Relaxed structures: In2GaSe4

One point defect at a time was put into a sheet of In2GaSe4: Se vacancy (next to 1 Ga); In vacancy (4-fold site). The perfect cell has 28 atoms. Its lattice was held, and the atoms relaxed.

A neutral Se vacancy (next to 1 Ga) in a sheet of In2GaSe4, 28-atom cell, relaxed in PBEsol (GPAW):
27
Lattice="8.1358 0 0 -4.0679 7.0458 0 0 0 23.3193" pbc="T T F"
Se 2.093 3.697 6.504
Se 6.021 3.634 6.748
Se 4.028 0.047 6.784
Se -0.018 0.167 6.834
Ga 3.98 2.476 7.542
Ga 2.088 5.909 7.634
Ga -2.135 5.944 7.669
Ga 0.094 2.609 7.95
Se 3.628 2.362 9.969
Se -2.067 5.688 10.1
Se 1.854 5.797 10.05
In 0.028 3.686 10.493
In 6.205 1.446 11.072
In 3.899 4.6 11.553
In 2.353 0.767 11.863
Se 1.833 3.312 12.844
Se 8.111 0.011 12.886
Se -2.059 3.714 12.923
Se 0.441 6.851 12.941
In 4.145 0.11 15.433
In 2.086 3.58 15.419
In 6.028 3.619 15.44
In 0.057 0.072 15.466
Se -0.021 2.447 16.577
Se 2.09 5.938 16.636
Se -1.956 5.983 16.648
Se 4.078 2.392 16.726

A neutral In vacancy (4-fold site) in a sheet of In2GaSe4, 28-atom cell, relaxed in PBEsol (GPAW):
27
Lattice="8.1358 0 0 -4.0679 7.0458 0 0 0 23.3193" pbc="T T F"
Se 0 0 6.675
Se 4.068 0.014 6.669
Se 2.046 3.516 6.669
Se 6.09 3.516 6.669
Ga 0 2.361 7.581
Ga -2.024 5.866 7.581
Ga 2.024 5.866 7.581
Ga 4.068 2.349 7.658
Se 0 2.369 9.993
Se -2.016 5.861 9.993
Se 2.016 5.861 9.993
Se 4.068 2.349 10.07
In 1.965 1.135 11.57
In 6.17 1.135 11.57
In 0 4.697 11.55
In 4.068 4.776 11.57
Se 4.068 0.017 12.908
Se 2.049 3.514 12.908
Se 6.087 3.514 12.908
Se 0 0 12.989
In -1.919 3.589 15.681
In 1.919 3.589 15.681
In 0 6.913 15.681
Se 0 2.02 16.15
Se -2.318 6.036 16.15
Se 2.318 6.036 16.15
Se 4.068 2.349 16.553
